Relaxed structures: Ag3BiTe4

In Ag3BiTe4, one Te atom in 12 (next to 4 Ag and 2 Bi) was replaced by P, S or Sb. All runs used one cell of 24 atoms, in which the atoms and the lattice relaxed.

P substituting for Te (next to 4 Ag and 2 Bi) in Ag3BiTe4 (C2/m), 1 in 12, relaxed in r2SCAN:
24
Lattice="0 -8.463 0 5.8505 4.2315 4.3895 -5.8643 -4.2315 8.7528" pbc="T T T"
Te -0.008 -6.486 2.181
Ag 2.924 -6.346 2.199
Te 0.07 -2.038 2.169
Te 2.868 -0.002 3.955
Bi -0.005 -4.157 4.381
Ag -0.005 -0.094 4.381
Te -2.877 -8.465 4.807
Te 3.04 -4.228 4.83
Ag 2.973 2.088 6.537
Ag -3.116 -10.572 6.552
Te -0.001 -6.486 6.58
Ag -2.933 -6.346 6.563
Ag 2.868 -2.143 6.614
Te -0.079 -2.038 6.592
Te -3.131 -4.216 8.297
Te 2.801 0.003 8.321
Ag 0.061 -8.281 8.945
Bi -0.068 -4.409 8.925
Te -2.743 -8.448 9.217
Ag -2.758 -6.34 10.963
P -0.012 -6.332 10.952
Te -0.012 -1.995 10.952
Ag -0.084 -8.281 12.959
Bi 0.045 -4.409 12.978

P substituting for Te (next to 4 Ag and 2 Bi) in Ag3BiTe4 (C2/m), 1 in 12, relaxed in PBEsol:
24
Lattice="0 -8.2466 0 5.7992 4.1233 4.2776 -5.8181 -4.1233 8.5365" pbc="T T T"
Te 0.077 -1.921 2.007
Ag 2.893 -6.186 2.148
Te -0.015 -6.344 2.202
Te 2.819 -0.003 3.958
Bi -0.006 -4.009 4.271
Ag -0.006 -0.148 4.271
Te -2.831 -8.25 4.585
Te 3.017 -4.101 4.624
Te 0.002 -6.344 6.34
Ag -3.095 -10.28 6.4
Ag -2.906 -6.186 6.395
Ag 2.95 2.051 6.37
Ag 2.837 -2.073 6.45
Te -0.09 -1.921 6.536
Te -3.098 -4.098 8.169
Te 2.769 0.023 8.196
Ag 0.04 -8.067 8.694
Bi -0.069 -4.325 8.7
Te -2.732 -8.221 8.91
P -0.016 -6.318 10.678
Ag -2.736 -6.157 10.68
Te -0.016 -1.937 10.678
Ag -0.072 -8.067 12.663
Bi 0.037 -4.325 12.657

S substituting for Te (next to 4 Ag and 2 Bi) in Ag3BiTe4 (C2/m), 1 in 12, relaxed in r2SCAN:
24
Lattice="0 -8.4756 0 5.8739 4.2378 4.3852 -5.8838 -4.2378 8.7381" pbc="T T T"
Te -0.037 -6.513 2.121
Te -0.013 -2.105 2.166
Ag 2.925 2.101 2.202
Te 2.817 -0.012 3.946
Bi -0.003 -4.207 4.374
Ag -0.003 -0.062 4.374
Te -2.824 -8.488 4.803
Te 3.063 -4.201 4.789
Ag -2.932 -6.375 6.547
Ag 2.961 2.113 6.52
Ag -3.05 -10.596 6.59
Te 0.03 -6.513 6.628
Te 0.007 -2.105 6.582
Ag 2.906 -2.124 6.614
Te -3.086 -4.288 8.317
Te 2.804 0.036 8.345
Ag 0.018 -8.318 8.918
Bi -0.009 -4.34 8.85
Te -2.804 -8.526 9.17
Ag -2.84 -6.358 10.897
S -0.008 -6.223 10.936
Te -0.008 -1.945 10.936
Ag -0.035 -8.318 12.954
Bi -0.007 -4.34 13.022

S substituting for Te (next to 4 Ag and 2 Bi) in Ag3BiTe4 (C2/m), 1 in 12, relaxed in PBEsol:
24
Lattice="0 -8.2774 0 5.8177 4.1387 4.2749 -5.8292 -4.1387 8.5207" pbc="T T T"
Te -0.012 -1.972 2.032
Te -0.034 -6.38 2.142
Ag 2.898 2.046 2.167
Te 2.782 -0.035 3.927
Bi -0.004 -4.056 4.265
Ag -0.004 -0.106 4.265
Te -2.79 -8.313 4.603
Te 3.042 -4.067 4.585
Ag 2.93 2.076 6.329
Ag -3.023 -10.362 6.43
Te 0.027 -6.38 6.389
Ag -2.906 -6.231 6.364
Ag 2.88 -2.063 6.476
Te 0.005 -1.972 6.498
Te -3.063 -4.208 8.188
Te 2.768 0.072 8.221
Bi -0.016 -4.257 8.629
Ag 0.007 -8.098 8.679
Te -2.773 -8.347 8.863
Ag -2.814 -6.224 10.621
S -0.01 -6.21 10.663
Te -0.01 -1.888 10.663
Ag -0.026 -8.098 12.647
Bi -0.003 -4.257 12.696

Sb substituting for Te (next to 4 Ag and 2 Bi) in Ag3BiTe4 (C2/m), 1 in 12, relaxed in r2SCAN:
24
Lattice="0 -8.5009 0 5.8811 4.2504 4.4436 -5.9035 -4.2504 8.8724" pbc="T T T"
Te -0.004 -2.002 2.191
Te 0.01 -6.458 2.287
Ag 2.948 -2.107 2.281
Te 2.881 0.024 3.977
Ag 5.856 -4.262 4.444
Bi -0.007 -4.227 4.439
Ag -0.007 -0.079 4.439
Te -2.896 -8.477 4.9
Te 3.057 -4.234 4.908
Ag -2.962 -10.608 6.597
Te -0.025 -6.458 6.59
Ag 2.929 -6.361 6.659
Ag -2.968 -6.34 6.661
Ag 2.938 -2.111 6.661
Te -0.011 -2.002 6.686
Te -3.147 -4.156 8.367
Te 2.809 0.016 8.413
Bi -5.865 -8.596 8.814
Bi -0.053 -4.346 8.936
Ag 0.01 -0.012 8.877
Te -2.771 -8.407 9.383
Ag -2.951 -10.59 11.089
Sb -0.019 -6.603 11.097
Te -0.019 -2.116 11.097

Sb substituting for Te (next to 4 Ag and 2 Bi) in Ag3BiTe4 (C2/m), 1 in 12, relaxed in PBEsol:
24
Lattice="0 -8.3165 0 5.8214 4.1583 4.3463 -5.8435 -4.1583 8.678" pbc="T T T"
Te -0.005 -6.385 2.209
Ag 2.919 -2.052 2.242
Te -0.005 -1.943 2.153
Te 2.819 0.044 3.953
Bi -0.007 -4.165 4.341
Ag -0.007 -0.061 4.341
Ag 5.808 4.131 4.357
Te -2.833 -8.272 4.73
Te 3.035 -4.151 4.736
Ag -2.933 -10.369 6.441
Te -0.009 -6.386 6.474
Ag -2.928 -6.197 6.532
Ag 2.901 -6.221 6.527
Ag 2.906 -2.063 6.502
Te -0.01 -1.943 6.529
Te -3.102 -4.048 8.249
Te 2.772 0.007 8.293
Bi -0.045 -4.241 8.736
Ag -0.001 -0.028 8.672
Te -2.757 -8.206 9.112
Ag -2.93 -10.355 10.829
Sb -0.018 -6.504 10.854
Te -0.018 -1.991 10.854
Bi 0.009 -4.241 12.971
